Relaxed structures: FeCoNiB3

One point defect at a time was put into FeCoNiB3: Co-on-Fe antisite (site 1 of 2); Co vacancy (site 1 of 2). The perfect cell has 48 atoms. Its lattice was held, and the atoms relaxed.

FeCoNiB3 (Pm), spin-polarized, relaxed in PBEsol:
{"group": "Pm", "cell": {"a": 3.876, "b": 2.986, "c": 8.008, "beta": 95.31}, "sites": [["B", "1a", 0.2902, 0, 0.1464], ["B", "1a", 0.6078, 0, 0.4728], ["B", "1a", 0.9575, 0, 0.8092], ["B", "1b", 0.0416, 0.5, 0.1932], ["B", "1b", 0.3763, 0.5, 0.5228], ["B", "1b", 0.7179, 0.5, 0.8574], ["Co", "1a", 0.0919, 0, 0.378], ["Co", "1a", 0.4363, 0, 0.7148], ["Fe", "1a", 0.7716, 0, 0.0442], ["Fe", "1b", 0.5604, 0.5, 0.2907], ["Ni", "1b", 0.2423, 0.5, 0.952], ["Ni", "1b", 0.9064, 0.5, 0.6185]]}

FeCoNiB3 (Pm), spin-polarized, relaxed in r2SCAN (doubtful):
{"group": "Pm", "cell": {"a": 3.936, "b": 2.972, "c": 8.086, "beta": 95.34}, "sites": [["B", "1a", 0.2837, 0, 0.1463], ["B", "1a", 0.6099, 0, 0.4753], ["B", "1a", 0.9538, 0, 0.8083], ["B", "1b", 0.0468, 0.5, 0.1937], ["B", "1b", 0.3776, 0.5, 0.5235], ["B", "1b", 0.7192, 0.5, 0.8549], ["Co", "1a", 0.0955, 0, 0.38], ["Co", "1a", 0.4323, 0, 0.7142], ["Fe", "1a", 0.762, 0, 0.0455], ["Fe", "1b", 0.5721, 0.5, 0.2887], ["Ni", "1b", 0.2411, 0.5, 0.953], ["Ni", "1b", 0.9059, 0.5, 0.6164]]}

A neutral Co-on-Fe antisite (site 1 of 2) in FeCoNiB3 (Pm), 48-atom cell, spin-polarized, relaxed in PBEsol:
48
Lattice="-3.8763 5.9714 -0.0395 -3.8763 -5.9714 -0.0395 3.0546 0 8.0052" pbc="T T T"
Fe -4.796 -3.003 0.304
Co -4.805 0 0.303
Fe -0.922 0 0.343
Fe -4.796 3.003 0.304
B -2.871 -2.987 1.134
B -6.758 0 1.105
B -2.872 0 1.148
B -2.871 2.987 1.134
B -3.874 -4.48 1.501
B -3.879 -1.496 1.503
B -3.879 1.496 1.503
B -3.874 4.48 1.501
Fe -5.816 -1.483 2.255
Fe -1.948 -1.493 2.296
Fe -5.816 1.483 2.255
Fe -1.948 1.493 2.296
Co -3.834 -2.989 2.968
Co -3.82 0 2.99
Co 0.046 0 3.022
Co -3.834 2.989 2.968
B -1.911 -2.987 3.745
B -5.779 0 3.711
B -1.911 2.987 3.745
B -1.903 0 3.751
B -2.846 -4.48 4.138
B -2.843 -1.496 4.139
B -2.843 1.496 4.139
B -2.846 4.48 4.138
Ni -4.746 -1.497 4.882
Ni -0.87 -1.496 4.927
Ni -4.746 1.497 4.882
Ni -0.87 1.496 4.927
Co -2.773 -2.989 5.673
Co -2.768 0 5.668
Co 1.104 0 5.711
Co -2.773 2.989 5.673
B -0.829 -2.987 6.45
B -4.705 0 6.401
B -0.833 0 6.44
B -0.829 2.987 6.45
B -1.799 -4.482 6.819
B -1.799 -1.499 6.821
B -1.799 1.499 6.821
B -1.799 4.482 6.819
Ni -3.711 -1.485 7.552
Ni 0.149 -1.483 7.596
Ni -3.711 1.485 7.552
Ni 0.149 1.483 7.596

A neutral Co-on-Fe antisite (site 1 of 2) in FeCoNiB3 (Pm), 48-atom cell, spin-polarized, relaxed in r2SCAN (doubtful):
48
Lattice="-3.936 5.944 -0.0399 -3.936 -5.944 -0.0399 3.1017 0 8.0827" pbc="T T T"
Fe -4.911 -3.005 0.314
Co -4.886 0 0.297
Fe -4.911 3.005 0.314
Fe -0.981 0 0.352
B -2.942 -2.973 1.142
B -6.863 0 1.108
B -2.942 2.973 1.142
B -2.965 0 1.16
B -3.908 -4.463 1.517
B -3.929 -1.491 1.516
B -3.929 1.491 1.516
B -3.908 4.463 1.517
Fe -5.861 -1.479 2.261
Fe -1.937 -1.475 2.305
Fe -5.861 1.479 2.261
Fe -1.937 1.475 2.305
Co -3.88 -2.981 3.016
Co -3.868 0 3.035
Co -3.88 2.981 3.016
Co 0.064 0 3.066
B -1.933 -2.972 3.804
B -5.858 0 3.765
B -1.93 0 3.812
B -1.933 2.972 3.804
B -2.881 -4.459 4.184
B -2.885 -1.486 4.188
B -2.885 1.486 4.188
B -2.881 4.459 4.184
Ni -4.817 -1.489 4.915
Ni -4.817 1.489 4.915
Ni -0.884 -1.487 4.964
Ni -0.884 1.487 4.964
Co -2.825 -2.977 5.727
Co -2.826 0 5.714
Co -2.825 2.977 5.727
Co 1.107 0 5.76
B -4.785 0 6.45
B -0.852 -2.976 6.507
B -0.868 0 6.498
B -0.852 2.976 6.507
B -1.82 -4.463 6.863
B -1.828 -1.49 6.876
B -1.828 1.49 6.876
B -1.82 4.463 6.863
Ni -3.768 -1.47 7.633
Ni -3.768 1.47 7.633
Ni 0.138 -1.469 7.675
Ni 0.138 1.469 7.675

A neutral Co vacancy (site 1 of 2) in FeCoNiB3 (Pm), 48-atom cell, spin-polarized, relaxed in PBEsol (doubtful):
47
Lattice="-3.8763 5.9714 -0.0395 -3.8763 -5.9714 -0.0395 3.0546 0 8.0052" pbc="T T T"
Fe -4.796 -2.986 0.313
Fe -4.801 0 0.299
Fe -4.796 2.986 0.313
Fe -0.892 0 0.367
B -2.868 -2.988 1.147
B -2.86 0 1.137
B -2.868 2.988 1.147
B -6.782 0 1.181
B -3.864 -4.5 1.528
B -3.87 -1.488 1.5
B -3.87 1.488 1.5
B -3.864 4.5 1.528
Fe -5.828 -1.458 2.264
Fe -1.929 -1.45 2.305
Fe -1.929 1.45 2.305
Fe -5.828 1.458 2.264
Co -3.813 -3.009 2.981
Co -3.847 0 2.973
Co -3.813 3.009 2.981
B -1.889 -2.979 3.747
B -5.861 0 3.664
B -1.889 2.979 3.747
B -1.964 0 3.774
B -2.847 -4.481 4.124
B -2.847 -1.499 4.147
B -2.847 1.499 4.147
B -2.847 4.481 4.124
Ni -4.742 -1.498 4.884
Ni -0.876 -1.469 4.888
Ni -4.742 1.498 4.884
Ni -0.876 1.469 4.888
Co 1.085 0 5.643
Co -2.772 -3.005 5.669
Co -2.781 0 5.681
Co -2.772 3.005 5.669
B -0.829 -2.983 6.442
B -4.711 0 6.404
B -0.827 0 6.424
B -0.829 2.983 6.442
B -1.788 -4.479 6.818
B -1.798 -1.496 6.813
B -1.798 1.496 6.813
B -1.788 4.479 6.818
Ni -3.718 -1.501 7.554
Ni 0.168 -1.482 7.592
Ni -3.718 1.501 7.554
Ni 0.168 1.482 7.592

A neutral Co vacancy (site 1 of 2) in FeCoNiB3 (Pm), 48-atom cell, spin-polarized, relaxed in r2SCAN (doubtful):
47
Lattice="-3.936 5.944 -0.0399 -3.936 -5.944 -0.0399 3.1017 0 8.0827" pbc="T T T"
Fe -4.903 -2.981 0.332
Fe -4.911 0 0.322
Fe -4.903 2.981 0.332
Fe -0.941 0 0.381
B -2.93 -2.969 1.156
B -6.893 0 1.187
B -2.923 0 1.15
B -2.93 2.969 1.156
B -3.888 -4.471 1.529
B -3.908 -1.487 1.529
B -3.908 1.487 1.529
B -3.888 4.471 1.529
Fe -5.88 -1.463 2.278
Fe -1.907 -1.445 2.33
Fe -1.907 1.445 2.33
Fe -5.88 1.463 2.278
Co -3.871 -3.008 3.017
Co -3.905 0 3.002
Co -3.871 3.008 3.017
B -5.922 0 3.718
B -1.919 -2.964 3.802
B -2.012 0 3.837
B -1.919 2.964 3.802
B -2.886 -4.463 4.168
B -2.893 -1.495 4.191
B -2.893 1.495 4.191
B -2.886 4.463 4.168
Ni -4.812 -1.492 4.92
Ni -0.89 -1.464 4.927
Ni -4.812 1.492 4.92
Ni -0.89 1.464 4.927
Co -2.828 -2.996 5.716
Co -2.838 0 5.738
Co 1.086 0 5.687
Co -2.828 2.996 5.716
B -0.857 -2.968 6.497
B -4.793 0 6.456
B -0.857 0 6.478
B -0.857 2.968 6.497
B -1.813 -4.46 6.868
B -1.821 -1.489 6.862
B -1.821 1.489 6.862
B -1.813 4.46 6.868
Ni -3.777 -1.503 7.625
Ni -3.777 1.503 7.625
Ni 0.162 -1.469 7.669
Ni 0.162 1.469 7.669
